Magnetic moments of MnPbSnO5 (C2/m)

The starting structure is that of Pb2MoO5 (C2/m), with Mo replaced by Mn, and the Pb on one of its sites replaced by Sn.

VASP relaxed the atoms and the lattice in PBE+U, with PBE PAW potentials (O, Mn_pv, Sn_d, Pb_d), a 520 eV cutoff, Gaussian smearing of 0.05 eV, U = 3.9 eV on Mn d and 4×4×5 k-points along the computed cell's own vectors. r2SCAN was run once at that geometry, with no U, from the same starting spins. The spins are collinear and spin–orbit coupling is left out, so no moment has an orbital part. An atom's moment is the part within a sphere round it, so the atoms' moments needn't add up to the cell's. In a test, such moments on V to Ni lay typically 0.2 to 0.4 μB from measured ordered moments. In a test, a search of spin orders like the one below ended with antiparallel spins for three in four known antiferromagnets, and with parallel ones for seven in eight ferromagnets.

Computing times, on virtual CPUs of a shared Intel Xeon server
Method | k-points | Work | Runs | Total CPU time
PBE+U (VASP) | 4×4×5 | 1 cell of 16 atoms, relaxed | 4 | 98 min
r2SCAN (VASP) | 4×4×5 | 1 cell of 16 atoms, fixed geometry | 1 | 60 min
A total includes any relaxation, mostly from another method's geometry, and further runs for band edges, spin states, other properties or references, whose cells and meshes can differ.

A machine-learned potential finds that the relaxed structure, once disturbed, distorts and gains about 103 meV per atom or more. The atoms moved far, or the cell changed much in shape, as it relaxed. So its bonds may not be those of the starting structure. The PBE+U formation energy is against the pure elements, each relaxed by the same method but with no U on Mn. It includes the fitted corrections of Wang et al. (2021) that the Materials Project uses: −0.687 eV for each O and −1.668 eV for each Mn. In a test on known compounds, such values lay typically 0.05 eV per atom from measured enthalpies, and over 0.18 in one case of ten. It doesn't show whether the crystal is stable against other compounds.

The crystal is monoclinic, C2/m (No. 12), with a = 13.654 Å, b = 6.895 Å, c = 5.404 Å, β = 102.0°. These and the sites are of the conventional cell, and the computed one has 16 atoms.

Element | Site | Position | Spin moment in PBE+U (μB) | Spin moment in r2SCAN (μB)
O | 4g | 0, 0.1969, 0 | 0.01 | 0.01
O | 4i | 0.6621, 0, 0.2001 | −0.11 | −0.04
O | 8j | 0.1322, 0.1813, 0.5505 | −0.07 | −0.03
O | 4i | 0.2169, 0, 0.1024 | 0.01 | 0.05
Mn | 4i | 0.2094, 0, 0.7500 | 3.07 | 2.82
Sn | 4i | 0.0887, 0, 0.2343 | 0.03 | 0.04
Pb | 4i | 0.3989, 0, 0.2357 | 0.02 | 0.03

Property | Method and value
Net spin moment of the 16-atom cell | PBE+U gives 6.00 μB, r2SCAN gives 6.00 μB
Formation energy | PBE+U gives −1.604 eV/atom
Volume | PBE+U gives 15.55 Å³ per atom

In PBE+U the state given has parallel spins, and a gap at the computed k-points. Its spins started with sizes of 5 μB on Mn. The crystal was first relaxed from a start with parallel spins, and one other pattern of signs was then tried at that geometry. The first state is the one given. The other had antiparallel spins that cancel, and lay 6 meV per atom of Mn above it. So small a difference leaves the true order open. The relaxation kept the symmetry of the atoms and their starting spins. Any distortions of under 0.02 Å were then averaged out.